Relaxed structures from a DFT study of interstitial Zn in Si3N4 (P63/m)

They can include metastable forms and reference structures, such as a clean host or a free molecule. Learned potentials proposed many of the starting structures, and made any amorphous part.

A periodic cell (N48Si36Zn, charge -4, net moment 2 μB), relaxed in DD-RSH-CAM:
85
Lattice="3.8028 -6.5866 5.8122 -7.6055 0 5.8122 -3.8028 -6.5866 -5.8122" pbc="T T T"
N -2.405 -4.629 -2.166
N -2.79 -8.701 -2.146
Si -1.367 -7.717 -2.08
N -6.18 -6.372 -2.149
N -0.997 -10.979 -0.699
Si -3.595 -9.318 -0.729
N -5.17 -8.553 -0.713
N -9.018 -6.808 -0.727
Si -6.223 -5.438 -0.696
Si -1.56 -5.082 -0.695
N -4.801 -4.435 -0.696
N -1.351 -1.967 -0.708
N -1.392 -6.789 -0.646
Si -0.207 -10.448 0.748
N -2.784 -8.967 0.698
N -7.599 -8.802 0.726
N 0.016 -8.767 0.742
Si -5.998 -8.143 0.748
Si -8.954 -7.739 0.745
N -6.259 -6.412 0.734
N -2.332 -4.421 0.693
Si -3.962 -3.879 0.723
N -3.807 -2.161 0.729
Si -2.207 -1.514 0.728
Si -1.444 -7.704 1.06
Si -2.399 -12.027 2.198
Si -5.413 -11.688 2.18
N -3.818 -11.063 2.199
N -0.994 -11.016 2.204
Si -3.559 -9.344 2.193
N -5.236 -8.719 2.198
N -9 -6.807 2.209
Zn -3.477 -6.598 2.154
N -0.433 -6.47 2.209
Si 1.118 -5.552 2.192
Si -6.154 -5.461 2.191
Si -9.174 -5.082 2.203
Si -1.513 -5.095 2.186
N -7.571 -4.417 2.201
N -4.822 -4.308 2.188
N 0.018 -4.206 2.175
Si -7.393 -2.696 2.193
Si 0.232 -2.567 2.196
N -1.36 -1.87 2.193
Si -1.444 -7.726 3.331
N -6.249 -11.242 3.645
Si -7.851 -10.521 3.614
Si -6.016 -8.15 3.648
Si 1.588 -8.097 3.649
N -6.217 -6.409 3.642
Si -3.959 -3.87 3.649
N -6.59 -2.182 3.648
N -3.799 -2.152 3.635
Si -5.2 -1.158 3.623
Si -0.191 -10.471 3.655
N -2.784 -8.98 3.691
N -7.614 -8.795 3.651
N 0.023 -8.785 3.666
N 1.599 -6.381 3.705
N -2.343 -4.434 3.677
Si -2.2 -1.509 3.653
N -1.451 -6.825 5.03
Si -5.416 -11.678 5.105
Si -3.612 -9.318 5.105
N -5.191 -8.608 5.098
Si -6.178 -5.442 5.084
Si 1.427 -5.436 5.098
Si -1.589 -5.115 5.065
N 0.006 -4.452 5.052
N -7.561 -4.396 5.09
N -4.803 -4.377 5.068
Si -7.387 -2.68 5.112
N -3.828 -11.033 5.151
N -2.796 -8.793 6.548
Si -6.024 -8.095 6.549
Si -1.411 -7.74 6.469
N -6.013 -6.376 6.485
N -2.432 -4.65 6.54
N -6.582 -2.103 6.536
N -6.234 -11.229 6.563
N 1.443 -6.375 6.557
Si -4.03 -3.95 6.574
N -5.167 -8.577 8.004
N -1.455 -6.826 7.975
N -4.863 -4.426 7.998

A periodic cell (N48Si36Zn, charge -4), relaxed in DD-RSH-CAM:
85
Lattice="3.8028 -6.5866 5.8122 -7.6055 0 5.8122 -3.8028 -6.5866 -5.8122" pbc="T T T"
N -2.76 -8.685 -2.151
N -2.425 -4.606 -2.157
N -6.179 -6.385 -2.14
Si -3.576 -9.352 -0.755
N -0.99 -11 -0.724
N -5.144 -8.557 -0.717
N -9.002 -6.81 -0.732
N -1.35 -6.771 -0.692
Si -6.214 -5.442 -0.69
Si -1.556 -5.079 -0.697
N -4.79 -4.451 -0.686
N -1.367 -1.968 -0.717
Si -0.243 -10.431 0.74
N -2.725 -9.119 0.656
N -7.562 -8.791 0.735
N -0.025 -8.748 0.748
Si -5.953 -8.131 0.747
Si -8.926 -7.729 0.737
N -2.32 -4.416 0.718
Si -3.969 -3.906 0.737
N -3.808 -2.186 0.744
Si -2.214 -1.522 0.726
N -6.212 -6.401 0.762
Si -1.569 -7.687 1.007
Si -2.396 -12.049 2.196
N -3.816 -11.091 2.196
N -1 -11.031 2.202
Si -3.469 -9.388 2.193
N -5.106 -8.602 2.197
N -8.983 -6.793 2.195
Zn -3.447 -6.681 2.187
N -0.586 -6.381 2.207
Si 1.055 -5.56 2.187
Si -6.218 -5.424 2.2
Si -9.211 -5.07 2.205
Si -1.469 -4.932 2.188
N -7.609 -4.396 2.216
N -4.838 -4.341 2.195
N 0.062 -4.145 2.165
Si -7.417 -2.676 2.202
Si 0.264 -2.51 2.19
N -1.352 -1.863 2.192
Si -1.583 -7.707 3.38
N -6.232 -11.236 3.637
Si -7.838 -10.52 3.602
N -7.571 -8.789 3.629
Si -5.97 -8.13 3.649
Si 1.548 -8.107 3.644
N -6.182 -6.389 3.632
Si -3.97 -3.892 3.646
N -3.798 -2.172 3.639
Si -5.196 -1.167 3.629
Si -0.223 -10.447 3.654
N -2.729 -9.136 3.737
N -0.026 -8.76 3.651
Si -8.934 -7.706 3.714
N 1.553 -6.392 3.676
N -2.337 -4.425 3.656
N -6.599 -2.174 3.651
Si -2.196 -1.521 3.657
N -0.001 -4.476 5.004
Si -5.426 -11.683 5.11
Si -3.61 -9.356 5.13
N -5.178 -8.604 5.108
N -1.444 -6.831 5.081
Si -6.182 -5.436 5.095
Si 1.422 -5.447 5.079
Si -1.587 -5.134 5.057
N -7.559 -4.382 5.097
N -4.794 -4.384 5.08
Si -7.394 -2.666 5.112
N -3.837 -11.064 5.195
Si -6.055 -8.104 6.546
Si -1.409 -7.757 6.49
N -6.064 -6.381 6.497
N 1.447 -6.385 6.545
N -2.415 -4.634 6.538
N -6.568 -2.072 6.521
N -6.259 -11.221 6.559
N -2.8 -8.807 6.567
Si -4.015 -3.943 6.581
N -5.194 -8.576 8.003
N -1.455 -6.841 7.986
Si -1.601 -5.119 7.988
N -4.851 -4.423 7.991

A periodic cell (N48Si36Zn, charge -4), relaxed in HSE06:
85
Lattice="3.8028 -6.5866 5.8122 -7.6055 0 5.8122 -3.8028 -6.5866 -5.8122" pbc="T T T"
N -2.428 -4.603 -2.152
N -2.757 -8.676 -2.149
N -6.182 -6.388 -2.142
Si -3.568 -9.35 -0.754
N -0.994 -10.999 -0.729
N -5.137 -8.558 -0.715
N -9 -6.804 -0.734
N -1.353 -6.767 -0.684
Si -6.217 -5.447 -0.69
Si -1.555 -5.074 -0.694
N -4.791 -4.458 -0.682
N -1.367 -1.973 -0.719
Si -0.251 -10.43 0.737
N -2.716 -9.124 0.663
N -7.559 -8.792 0.733
N -0.031 -8.743 0.749
Si -8.917 -7.722 0.738
N -2.319 -4.414 0.723
Si -3.972 -3.909 0.739
N -3.81 -2.187 0.743
Si -2.214 -1.526 0.723
Si -5.948 -8.134 0.75
N -6.215 -6.405 0.76
Si -1.578 -7.683 1.012
Si -2.399 -12.05 2.194
N -3.821 -11.092 2.195
N -1 -11.035 2.202
Si -3.47 -9.388 2.195
N -5.105 -8.612 2.198
N -8.981 -6.787 2.199
Zn -3.409 -6.691 2.193
N -0.588 -6.387 2.21
Si 1.047 -5.563 2.186
Si -6.214 -5.432 2.201
Si -9.213 -5.064 2.207
Si -1.472 -4.932 2.19
N -7.605 -4.401 2.22
N -4.842 -4.34 2.194
N 0.062 -4.137 2.164
Si -7.416 -2.679 2.203
Si 0.269 -2.499 2.189
N -1.35 -1.859 2.19
Si -1.593 -7.705 3.376
N -6.238 -11.234 3.637
Si -7.845 -10.52 3.595
N -7.57 -8.791 3.629
N -0.033 -8.758 3.649
Si -5.968 -8.134 3.646
Si 1.548 -8.111 3.642
N -6.184 -6.394 3.635
Si -3.974 -3.892 3.643
N -3.797 -2.17 3.638
Si -5.195 -1.164 3.628
Si -0.23 -10.448 3.657
N -2.721 -9.142 3.734
Si -8.927 -7.702 3.719
N 1.566 -6.394 3.671
N -2.337 -4.421 3.654
N -6.597 -2.174 3.65
Si -2.192 -1.524 3.659
N 0.002 -4.474 4.999
Si -5.43 -11.677 5.111
Si -3.605 -9.356 5.129
N -5.175 -8.609 5.106
N -1.453 -6.829 5.075
Si 1.422 -5.452 5.076
Si -6.18 -5.439 5.096
Si -1.587 -5.13 5.056
N -7.556 -4.382 5.099
N -4.796 -4.381 5.078
Si -7.39 -2.665 5.113
N -3.837 -11.063 5.197
Si -6.054 -8.108 6.543
Si -1.411 -7.755 6.487
N -6.051 -6.384 6.499
N 1.442 -6.387 6.544
N -2.42 -4.63 6.532
N -6.564 -2.062 6.519
N -6.266 -11.217 6.562
N -2.798 -8.809 6.568
Si -4.023 -3.942 6.584
N -5.196 -8.584 8.001
N -1.46 -6.836 7.983
Si -1.61 -5.114 7.985
N -4.863 -4.425 7.989

A periodic cell (N48Si36Zn, charge +1, net moment 1 μB), relaxed in HSE06:
85
Lattice="3.8028 -6.5866 5.8122 -7.6055 0 5.8122 -3.8028 -6.5866 -5.8122" pbc="T T T"
N -2.768 -8.761 -2.17
N -6.195 -6.377 -2.173
N -2.418 -4.601 -2.171
N -1.014 -10.991 -0.728
Si -3.579 -9.249 -0.715
N -5.162 -8.548 -0.718
N -9.004 -6.781 -0.727
N -1.405 -6.78 -0.716
Si -6.213 -5.431 -0.715
Si -1.59 -5.059 -0.715
N -4.814 -4.41 -0.717
N -1.363 -1.968 -0.728
Si -0.203 -10.492 0.736
N -7.6 -8.775 0.733
N -2.768 -8.756 0.736
N 0.009 -8.778 0.733
Si -6.003 -8.101 0.732
Si -8.978 -7.734 0.735
Si -1.371 -7.732 0.734
N -6.19 -6.378 0.736
N -2.419 -4.604 0.737
Si -4.006 -3.905 0.732
N -3.792 -2.187 0.733
Si -2.202 -1.515 0.735
Si -2.406 -12.019 2.186
Si -5.359 -11.62 2.174
N -3.778 -10.966 2.188
N -1.006 -11.003 2.183
Si -3.58 -9.245 2.186
N -5.172 -8.556 2.186
N -9.019 -6.782 2.182
N -1.393 -6.785 2.187
Si -6.209 -5.431 2.187
Si 1.353 -5.415 2.174
Si -9.198 -5.062 2.188
Si -1.591 -5.061 2.188
N -7.6 -4.4 2.187
N -4.816 -4.397 2.184
N -0.004 -4.373 2.187
Si -7.377 -2.703 2.174
Si 0.222 -2.659 2.189
N -1.357 -1.954 2.182
N -6.224 -11.177 3.638
Si -0.213 -10.507 3.641
Si -7.826 -10.431 3.643
N -0.02 -8.788 3.638
N -7.595 -8.745 3.639
N -2.781 -8.746 3.64
Si -5.993 -8.09 3.64
Si 1.557 -8.146 3.643
Si -8.987 -7.717 3.64
Si -1.387 -7.728 3.641
N -6.174 -6.372 3.64
N 1.401 -6.387 3.637
N -2.424 -4.619 3.64
Si -4.004 -3.921 3.639
N -6.56 -2.176 3.637
N -3.769 -2.207 3.638
Si -2.183 -1.514 3.639
Si -5.114 -1.163 3.644
Si -5.367 -11.63 5.103
N -3.785 -10.964 5.094
Si -3.579 -9.247 5.09
N -5.168 -8.552 5.096
N -1.399 -6.782 5.096
Si -6.213 -5.431 5.09
Si 1.368 -5.418 5.102
Si -1.59 -5.059 5.091
N -7.597 -4.394 5.094
N -4.816 -4.404 5.096
N 0.001 -4.38 5.094
Si -7.381 -2.692 5.103
N -6.222 -11.194 6.541
Si -6.008 -8.103 6.542
Si -1.367 -7.735 6.542
N -6.185 -6.376 6.55
N 1.416 -6.375 6.54
N -2.423 -4.611 6.55
Si -4.007 -3.901 6.542
N -6.577 -2.171 6.542
N -2.774 -8.751 6.55
N -5.165 -8.557 8.008
N -1.398 -6.778 8.008
N -4.82 -4.406 8.007
Zn -3.794 -6.58 9.256

A periodic cell (N48Si36Zn, charge -1, atomic moments summing to 0.4 μB), relaxed in r2SCAN:
85
Lattice="3.8028 -6.5866 5.8122 -7.6055 0 5.8122 -3.8028 -6.5866 -5.8122" pbc="T T T"
N -2.822 -8.748 -2.183
N -6.213 -6.373 -2.178
N -2.464 -4.64 -2.187
N -9.032 -6.786 -0.751
N -1.08 -10.983 -0.74
Si -3.627 -9.245 -0.727
N -5.199 -8.53 -0.73
N -1.444 -6.795 -0.734
Si -6.242 -5.42 -0.734
Si -1.624 -5.071 -0.735
N -4.841 -4.402 -0.742
N -1.415 -2.046 -0.696
Si -0.255 -10.51 0.717
N -7.633 -8.767 0.714
N -2.816 -8.764 0.724
N -0.038 -8.793 0.696
Si -6.037 -8.101 0.721
Si -9.016 -7.731 0.712
Si -1.414 -7.747 0.717
N -6.214 -6.378 0.716
N -2.47 -4.648 0.717
Si -4.038 -3.924 0.715
N -3.814 -2.218 0.717
Si -2.233 -1.527 0.721
N -0.064 -4.359 2.145
Si -2.48 -12.019 2.171
N -3.87 -10.989 2.176
N -1.065 -10.989 2.176
Si -3.621 -9.279 2.179
N -5.195 -8.541 2.17
N -9.049 -6.79 2.168
N -1.447 -6.799 2.163
Si -6.244 -5.441 2.174
Si 1.303 -5.404 2.172
Si -9.234 -5.064 2.171
Si -1.633 -5.079 2.17
N -7.63 -4.42 2.167
N -4.841 -4.424 2.172
Si -7.407 -2.712 2.152
Si 0.179 -2.655 2.166
N -1.398 -1.945 2.182
Si -7.862 -10.467 3.635
Si -0.224 -10.466 3.618
N -7.634 -8.758 3.626
N -2.781 -8.766 3.62
N 0.035 -8.76 3.624
Si -6.032 -8.11 3.623
Si 1.685 -8.022 3.621
Si -9.022 -7.733 3.622
Si -1.356 -7.737 3.629
N -6.215 -6.385 3.626
N 1.124 -6.332 3.624
N -2.463 -4.639 3.623
Si -4.04 -3.928 3.632
N -6.545 -2.285 3.622
N -3.801 -2.221 3.649
Si -2.228 -1.507 3.63
Si -5.169 -1.182 3.623
N -6.222 -11.079 3.657
Si -5.415 -11.634 5.08
N -3.821 -10.968 5.094
Si -3.599 -9.25 5.075
N -5.184 -8.535 5.071
N -1.448 -6.792 5.096
Si -6.25 -5.448 5.086
Si 1.308 -5.416 5.076
Si -1.631 -5.064 5.085
N -7.631 -4.411 5.082
N -4.853 -4.423 5.087
N -0.053 -4.362 5.097
Si -7.419 -2.695 5.082
N -6.28 -11.232 6.528
N -2.776 -8.783 6.53
Si -6.046 -8.133 6.525
Si -1.373 -7.753 6.535
N -6.238 -6.392 6.547
N 1.394 -6.379 6.518
N -2.458 -4.574 6.52
Si -4.054 -3.896 6.535
N -6.612 -2.163 6.524
N -5.246 -8.709 7.934
N -1.224 -6.822 7.988
Si -1.693 -5.122 7.992
N -4.933 -4.293 7.988
Zn -3.855 -6.619 8.734

A periodic cell (N48Si36Zn, charge -1, atomic moments summing to 0.4 μB), relaxed in r2SCAN:
85
Lattice="3.8028 -6.5866 5.8122 -7.6055 0 5.8122 -3.8028 -6.5866 -5.8122" pbc="T T T"
N -2.764 -8.781 -2.184
N -6.178 -6.382 -2.175
N -2.409 -4.643 -2.191
N -0.997 -11.012 -0.732
Si -3.561 -9.28 -0.729
N -5.147 -8.584 -0.747
N -9.01 -6.794 -0.732
N -1.384 -6.791 -0.715
Si -6.248 -5.418 -0.733
Si -1.554 -5.046 -0.737
N -4.832 -4.402 -0.732
N -1.33 -1.949 -0.733
Si -0.189 -10.516 0.718
N -2.682 -8.872 0.726
N -7.533 -8.766 0.72
N 0.06 -8.813 0.699
Si -5.904 -8.038 0.727
Si -1.307 -7.772 0.726
Si -8.929 -7.749 0.727
N -6.403 -6.342 0.72
N -2.361 -4.464 0.666
Si -4.003 -3.871 0.701
N -3.786 -2.163 0.712
Si -2.179 -1.521 0.72
Zn -3.759 -6.561 1.464
Si -2.393 -12.034 2.177
Si -5.382 -11.649 2.182
N -3.778 -11.003 2.185
N -0.988 -11.016 2.178
Si -3.554 -9.296 2.183
N -5.195 -8.685 2.21
N -9.008 -6.8 2.186
N -1.124 -6.842 2.177
Si -6.243 -5.4 2.169
Si 1.351 -5.43 2.168
Si -1.695 -5.155 2.17
Si -9.187 -5.08 2.169
N -7.615 -4.365 2.188
N -0.043 -4.414 2.174
N -4.867 -4.301 2.168
Si -7.372 -2.659 2.175
Si 0.219 -2.708 2.173
N -1.342 -1.944 2.173
N -6.234 -11.215 3.631
Si -7.816 -10.505 3.62
Si -0.185 -10.522 3.635
N -7.6 -8.785 3.639
N -2.731 -8.766 3.619
Si -6.005 -8.125 3.627
Si 1.629 -8.099 3.631
Si -1.306 -7.759 3.629
Si -8.981 -7.745 3.636
N -6.17 -6.382 3.606
N 1.443 -6.379 3.63
Si -3.996 -3.886 3.63
N -6.566 -2.165 3.628
N -3.781 -2.174 3.623
Si -2.18 -1.527 3.631
Si -5.166 -1.146 3.625
N 0.055 -8.816 3.656
N -2.403 -4.555 3.662
Si -5.387 -11.659 5.078
N -3.808 -10.949 5.058
Si -3.57 -9.24 5.067
N -5.149 -8.535 5.077
N -1.387 -6.787 5.069
Si -6.185 -5.431 5.069
Si 1.404 -5.44 5.082
Si -1.576 -5.053 5.082
N -7.563 -4.39 5.061
N -4.8 -4.392 5.081
N 0.024 -4.404 5.09
Si -7.36 -2.671 5.086
N -6.214 -11.219 6.532
N -2.772 -8.746 6.526
Si -5.977 -8.096 6.532
Si -1.369 -7.723 6.528
N -6.157 -6.376 6.518
N 1.437 -6.384 6.534
N -2.416 -4.638 6.543
Si -3.985 -3.89 6.538
N -6.544 -2.19 6.542
N -5.15 -8.54 7.987
N -1.396 -6.787 7.985
N -4.829 -4.403 7.978
